Relaxed structures: Pb2HfSnO6

In Pb2HfSnO6, one Pb atom in 6 (site 1 of 2) was replaced by Al or Ga. All runs used one cell of 30 atoms, in which the atoms and the lattice relaxed.

Pb2HfSnO6 (R3), relaxed in r2SCAN (VASP):
{"group": "R3", "cell": {"a": 5.796, "c": 14.265}, "sites": [["Hf", "3a", 0, 0, 0.5027], ["O", "9b", 0.1283, 0.7827, 0.0752], ["O", "9b", 0.1305, 0.3446, 0.5761], ["Pb", "3a", 0, 0, 0.2708], ["Pb", "3a", 0, 0, 0.7685], ["Sn", "3a", 0, 0, 0.0013]]}

Pb2HfSnO6 (R3), relaxed in PBEsol (VASP):
{"group": "R3", "cell": {"a": 5.782, "c": 14.195}, "sites": [["Hf", "3a", 0, 0, 0.4974], ["O", "9b", 0.0104, 0.4562, 0.7568], ["O", "9b", 0.0124, 0.5577, 0.2575], ["Pb", "3a", 0, 0, 0.2329], ["Pb", "3a", 0, 0, 0.7309], ["Sn", "3a", 0, 0, 0.9985]]}

Al substituting for Pb (site 1 of 2) in Pb2HfSnO6 (R3), 1 in 6, spin-polarized, relaxed in r2SCAN (VASP):
30
Lattice="-2.8561 4.9468 0 2.8561 4.9468 0 0 0 -14.3043" pbc="T T T"
Sn 0 0 -14.221
O 0.412 1.771 -13.275
O -1.529 3.705 -13.275
O 1.117 4.418 -13.275
Pb 0 6.596 -12.985
Hf 0 3.298 -11.787
O -0.561 1.648 -10.737
O 1.709 3.637 -10.737
O -1.148 4.608 -10.737
Al 0 0 -9.992
Sn 0 6.596 -9.659
O 1.387 5.431 -8.588
O -1.702 5.977 -8.588
O 0.315 8.379 -8.588
Pb 0 3.298 -8.28
Hf 0 0 -7.086
O -0.259 1.693 -6.067
O 1.52 3.876 -6.067
O -1.261 4.325 -6.067
Pb 0 6.596 -5.65
Sn 0 3.298 -4.78
O 0.263 5.008 -3.7
O -1.506 7.162 -3.7
O 1.244 7.617 -3.7
Pb 0 0 -3.289
Hf 0 6.596 -2.339
O -1.346 5.535 -1.256
O 1.592 5.961 -1.256
O -0.246 8.292 -1.256
Pb 0 3.298 -0.9

Al substituting for Pb (site 1 of 2) in Pb2HfSnO6 (R3), 1 in 6, spin-polarized, relaxed in PBEsol (VASP):
30
Lattice="-2.8516 4.9392 0 2.8516 4.9392 0 0 0 -14.2443" pbc="T T T"
Sn 0 0 -14.149
O 0.421 1.776 -13.213
O -1.524 3.686 -13.213
O 1.103 4.416 -13.213
Pb 0 6.586 -12.973
Hf 0 3.293 -11.738
O -0.588 1.646 -10.697
O 1.721 3.607 -10.697
O -1.132 4.626 -10.697
Al 0 0 -9.941
Sn 0 6.586 -9.647
O 1.38 5.402 -8.547
O -1.716 5.982 -8.547
O 0.335 8.373 -8.547
Pb 0 3.293 -8.244
Hf 0 0 -7.059
O -0.292 1.69 -6.039
O 1.534 3.841 -6.039
O -1.242 4.347 -6.039
Pb 0 6.586 -5.643
Sn 0 3.293 -4.754
O 0.294 5.002 -3.674
O -1.518 7.122 -3.674
O 1.224 7.632 -3.674
Pb 0 0 -3.28
Hf 0 6.586 -2.329
O -1.332 5.512 -1.241
O 1.595 5.969 -1.241
O -0.264 8.276 -1.241
Pb 0 3.293 -0.909

Ga substituting for Pb (site 1 of 2) in Pb2HfSnO6 (R3), 1 in 6, spin-polarized, relaxed in r2SCAN (VASP):
30
Lattice="-2.9068 5.0078 -0.0337 2.8958 5.0014 -0.0241 -0.0242 0.0833 -14.2723" pbc="T T T"
Sn 2.861 5.102 -14.237
O -1.491 4.055 -13.305
O 0.235 1.86 -13.201
O 1.22 4.478 -13.2
Pb 0.003 6.626 -12.903
Hf -0.127 3.421 -11.856
O -0.391 5.219 -10.928
O 1.355 7.398 -10.927
O 1.503 3.025 -10.586
Ga 2.519 4.639 -10.092
Sn -0.047 6.686 -9.579
O 1.481 5.589 -8.68
O 0.261 8.519 -8.59
O -1.501 6.179 -8.261
Pb 0.06 3.256 -8.106
Hf -2.852 5.044 -7.102
O 1.436 4.018 -6.168
O -0.304 1.772 -6.089
O -1.379 4.363 -5.976
Pb 0 6.669 -5.657
Sn 0 3.363 -4.757
O -1.476 7.33 -3.787
O 0.245 5.109 -3.728
O 1.302 7.721 -3.677
Pb -2.872 4.981 -3.291
Hf 0.002 6.695 -2.362
O -1.453 5.689 -1.358
O -0.253 8.453 -1.362
O 1.554 6.042 -1.249
Pb 0.006 3.322 -0.885

Ga substituting for Pb (site 1 of 2) in Pb2HfSnO6 (R3), 1 in 6, spin-polarized, relaxed in PBEsol (VASP):
30
Lattice="-2.8986 4.9911 -0.0333 2.8828 4.9819 -0.0221 -0.028 0.08 -14.2114" pbc="T T T"
Sn 2.836 5.08 -14.166
O -1.533 3.969 -13.239
O 0.277 1.856 -13.145
O 1.179 4.487 -13.127
Pb -0.015 6.641 -12.865
Hf -0.123 3.411 -11.805
O -0.496 5.175 -10.854
O 1.383 7.291 -10.888
O 1.525 3.04 -10.557
Ga 2.578 4.656 -10.072
Sn -0.046 6.659 -9.54
O 1.475 5.547 -8.632
O 0.309 8.493 -8.555
O -1.498 6.182 -8.205
Pb 0.059 3.267 -8.088
Hf -2.85 5.032 -7.076
O -0.342 1.766 -6.063
O 1.454 3.968 -6.133
O -1.355 4.387 -5.947
Pb -0.024 6.643 -5.656
Sn -0.007 3.348 -4.731
O -1.502 7.254 -3.761
O 0.285 5.088 -3.7
O 1.268 7.726 -3.646
Pb -2.873 4.968 -3.291
Hf -0.01 6.669 -2.351
O -1.432 5.624 -1.344
O -0.31 8.416 -1.347
O 1.554 6.056 -1.229
Pb -0.013 3.313 -0.903
